Crystal record: Lu3La3MoBi2 (P-62m)

This crystal was built from Lu3La3MoSb2 (P-62m; itself made from Lu6MoSb2 by substitution) by replacing Sb by Bi.

VASP relaxed the cell in r2SCAN, with PBE PAW potentials (Mo_sv, La, Lu, Bi_d), a 500 eV cutoff, Gaussian smearing of 0.1 eV. That geometry also served for all-electron LDA (Elk). A copy was also relaxed with PBEsol (VASP) and the machine-learned potential PET-OMAD-S.

Computing times, on virtual CPUs of a shared AMD EPYC server
Method | k-points | One run
r2SCAN (VASP) | 5×5×7 | not given
PBEsol (VASP) | 5×5×7 | not given
LDA (Elk) | 5×5×7 | 29 min on 8 CPUs
SCAN (VASP) | 5×5×7 | not given
PET-OMAD-S | n/a | under 1 s on 1 CPU
One run is the wall time to compute the 9-atom cell from scratch, at fixed geometry with those k-points, plus any analysis of its bands, orbitals and charges, which differs between methods.

The density of states is a broadened average over interpolated bands, and can be 20% or more from the value at the Fermi level itself.

data_Lu3La3MoBi2
_symmetry_space_group_name_H-M 'P-62m'
_symmetry_Int_Tables_number 189
_cell_length_a 8.392
_cell_length_b 8.392
_cell_length_c 4.507
_cell_angle_alpha 90
_cell_angle_beta 90
_cell_angle_gamma 120
loop_
_atom_site_label
_atom_site_fract_x
_atom_site_fract_y
_atom_site_fract_z
Mo1 0 0 0.5
Bi1 0.3333 0.6667 0
La1 0 0.6032 0.5
Lu1 0 0.2246 0

At 0 K, PET-OMAD-S finds it unstable, with imaginary vibration in a supercell of 18 atoms (down to 26i cm⁻¹).

Property | r2SCAN | PBEsol | PET-OMAD-S | LDA
Formation energy (eV/atom) | −0.571 | −0.469 | −0.438 | n/a
Volume per atom (Å³) | 30.55 | 29.16 | 29.18 | n/a
Bulk modulus (GPa) | n/a | n/a | 51 | n/a
Density of states at E_F (states/eV per atom) | 0.73 | 0.82 | n/a | 0.84

It has no band gap in r2SCAN.